Relaxed structures: Al3P2As

In Al3P2As, every Al atom was replaced by Ga or In. Each began in the structure of Al3P2As, and the atoms and the lattice relaxed within its symmetry.

Ga3P2As (P3m1), held on the lattice of Al3P2As, relaxed in PBEsol (Quantum ESPRESSO):
{"group": "P3m1", "cell": {"a": 3.915, "c": 9.588}, "sites": [["As", "1a", 0, 0, 0.2496], ["Ga", "1a", 0, 0, 0.9934], ["Ga", "1b", "1/3", "2/3", 0.3402], ["Ga", "1c", "2/3", "1/3", 0.6666], ["P", "1b", "1/3", "2/3", 0.5866], ["P", "1c", "2/3", "1/3", 0.9137]]}

Ga3P2As (P3m1), held on the lattice of Al3P2As, relaxed in r2SCAN (VASP):
{"group": "P3m1", "cell": {"a": 3.917, "c": 9.595}, "sites": [["As", "1a", 0, 0, 0.2497], ["Ga", "1a", 0, 0, 0.9937], ["Ga", "1b", "1/3", "2/3", 0.34], ["Ga", "1c", "2/3", "1/3", 0.6666], ["P", "1b", "1/3", "2/3", 0.5864], ["P", "1c", "2/3", "1/3", 0.9137]]}
